Relaxed structures: Nb3AsP2

The amount of Si in Nb3AsP2 was varied, by putting it in place of one P atom (site 1 of 3) in cells of 36, 24 and 12 atoms. In each cell the atoms and the lattice relaxed.

Nb3AsP2 (C2), relaxed in PBE (VASP):
{"group": "C2", "cell": {"a": 4.793, "b": 11.522, "c": 7.555, "beta": 107.97}, "sites": [["As", "4c", 0.1662, 0.9162, 0.8354], ["Nb", "2a", 0, 0.5889, 0], ["Nb", "2b", 0, 0.8311, 0.5], ["Nb", "4c", 0.1622, 0.33, 0.8271], ["Nb", "4c", 0.1739, 0.0854, 0.3357], ["P", "2a", 0, 0.1666, 0], ["P", "2b", 0, 0.4154, 0.5], ["P", "4c", 0.17, 0.6653, 0.3345]]}

Si substituting for P (site 1 of 3) in Nb3AsP2 (C2), 8.33% Si, relaxed in PBE (VASP):
36
Lattice="-0.0224 -5.7586 -7.2009 -0.0224 5.7586 -7.2009 7.204 5.7586 0.0225" pbc="T T T"
As 5.962 4.791 -13.191
Nb 3.562 3.802 -13.149
Nb -0.012 0.986 -11.982
P 2.373 1.906 -11.999
P 1.16 -0.976 -10.791
Nb 1.167 3.813 -10.797
Nb 5.97 3.803 -10.783
P 3.576 4.783 -10.797
Nb 2.345 0.979 -9.648
P 4.758 1.901 -9.594
Nb 4.748 6.745 -9.606
P 7.171 7.661 -9.577
Nb 3.585 3.814 -8.453
Nb 1.173 -1.957 -8.438
As 3.567 -0.944 -8.372
As 1.173 4.777 -8.375
As 5.977 4.791 -8.374
P -0.008 -3.836 -7.197
Nb 4.819 1.022 -7.19
Si 2.379 1.906 -7.193
Nb 2.379 6.776 -7.193
Nb 7.142 6.781 -7.175
P 4.766 7.681 -7.19
As 1.191 -0.944 -6.015
As 3.585 4.777 -6.012
Nb 1.173 3.814 -5.934
Nb 5.991 3.801 -5.937
P -0.001 1.901 -4.793
P 4.791 1.902 -4.788
Nb 4.816 6.744 -4.77
Nb 2.413 0.979 -4.739
Nb 3.591 3.813 -3.589
P 5.992 4.784 -3.582
P 2.385 1.906 -2.388
Nb 7.168 6.744 -2.394
Nb 5.993 3.801 -1.226

Si substituting for P (site 1 of 3) in Nb3AsP2 (C2), 12.5% Si, relaxed in PBE (VASP):
24
Lattice="2.4076 -5.7545 0.0002 2.4067 -0.0006 7.2086 -7.2122 -5.7502 -0.0022" pbc="T T T"
Si -4.801 -9.598 0.001
Nb -0.033 -4.731 0.011
P -2.404 -3.828 0.001
Nb -1.197 -7.711 1.242
As -3.603 -6.738 1.18
As 1.208 -6.696 1.186
Nb 1.19 -1.943 1.261
P -2.401 -9.61 2.387
Nb -2.375 -4.763 2.419
P 0.016 -3.848 2.411
Nb 2.43 -4.774 2.463
Nb -3.6 -7.701 3.603
P -1.198 -6.721 3.592
Nb -1.205 -1.946 3.6
P 1.204 -0.985 3.615
Nb -2.421 -10.529 4.75
Nb -0.026 -4.762 4.784
P 2.413 -3.854 4.823
P -2.417 -3.85 4.797
Nb -1.19 -7.694 5.938
As -3.605 -6.714 6.03
As 1.207 -6.718 6.013
Nb 1.204 -1.958 5.967
Nb -2.366 -4.738 7.198

Si substituting for P (site 1 of 3) in Nb3AsP2 (C2), 25% Si, relaxed in PBE (VASP):
12
Lattice="4.8182 0 0.0015 2.4091 5.7659 0.0007 -2.4069 0 7.2222" pbc="T T T"
Nb 2.409 1.013 0.001
Si 4.818 1.918 0.001
As 6.019 4.802 1.188
Nb 3.599 3.822 1.264
P 2.41 1.905 2.393
Nb 0.022 0.983 2.466
Nb 1.206 3.807 3.612
P 3.615 4.786 3.613
Nb 2.389 0.983 4.758
P 0.001 1.905 4.831
Nb 3.631 3.822 5.961
As 1.211 4.802 6.037
